Crystal record: KTl3I4 (Cmmm)

The starting structure is a calculated one from the Alexandria database (agm003558090).

Method
Structure relaxed by PBEsol in the program VASP. Relaxed separately: the hybrid HSE06 (VASP) and the machine-learned potential SevenNet-0.

Computing times, on virtual CPUs of a shared Intel Xeon server
Method | k-points | One run
PBEsol (VASP) | 3×3×5 | 2 min on 1 CPU
r2SCAN (VASP) | 3×3×5 | 3.5 min on 1 CPU
r2SCAN-L (VASP) | 3×3×5 | 3.1 min on 2 CPUs
CAM-B3LYP (VASP) | 2×2×3 | 2.2 min on 6 CPUs
HSE06 (VASP) | 2×2×4 | 3.1 min on 16 CPUs
SevenNet-0 | n/a | under 1 s on 1 CPU
One run is the wall time to compute the 8-atom cell from scratch, at fixed geometry with those k-points, plus any analysis of its bands, orbitals and charges, which differs between methods. Semilocal runs correct the energies, forces and stresses of HSE06 (VASP) for a coarse k-mesh, and a single run's time leaves them out.

Spin-orbit coupling is left out of the properties listed below, though the crystal holds I and Tl. The formation energy's elemental references include the I2 molecule. The HSE06 k-mesh is coarse, which can put its gap about 0.05 eV off.

Structure
The crystal is orthorhombic (Cmmm). Its primitive cell in POSCAR format:
KTl3I4
1.0
4.8985 -6.9198 0
4.8985 6.9198 0
0 0 4.8884
K I Tl
1 4 3
Direct
0 0 0
0.2516 0.2516 0.5
0.7484 0.7484 0.5
0.7493 0.2507 0
0.2507 0.7493 0
0.5 0.5 0
0 0.5 0.5
0.5 0 0.5

K has 6 I at 3.47 Å; Tl has 6 I at 3.45 to 3.46 Å.

Properties
Band gap (eV): PBEsol gives 2.01, HSE06 gives 3.04
Formation energy (eV/atom): PBEsol gives −0.958, HSE06 gives −1.024, SevenNet-0 gives −1.014
Volume per atom (Å³): PBEsol gives 41.43, HSE06 gives 45.12, SevenNet-0 gives 45.74
Bulk modulus (GPa): PBEsol gives 16, SevenNet-0 gives 13
Shear modulus (GPa): PBEsol gives 7, SevenNet-0 gives 3
Debye temperature from elasticity (K): PBEsol gives 104, SevenNet-0 gives 72

In PBEsol the valence edge is mainly I p and Tl s; the conduction edge is mainly Tl p and I s. CAM-B3LYP typically makes a semiconductor's gap 2.5 eV too wide. The hybrid CAM-B3LYP in the program VASP disagrees on the band gap, giving 5.23 eV.

Stability
At 0 K, PBEsol finds no imaginary vibration at the zone centre.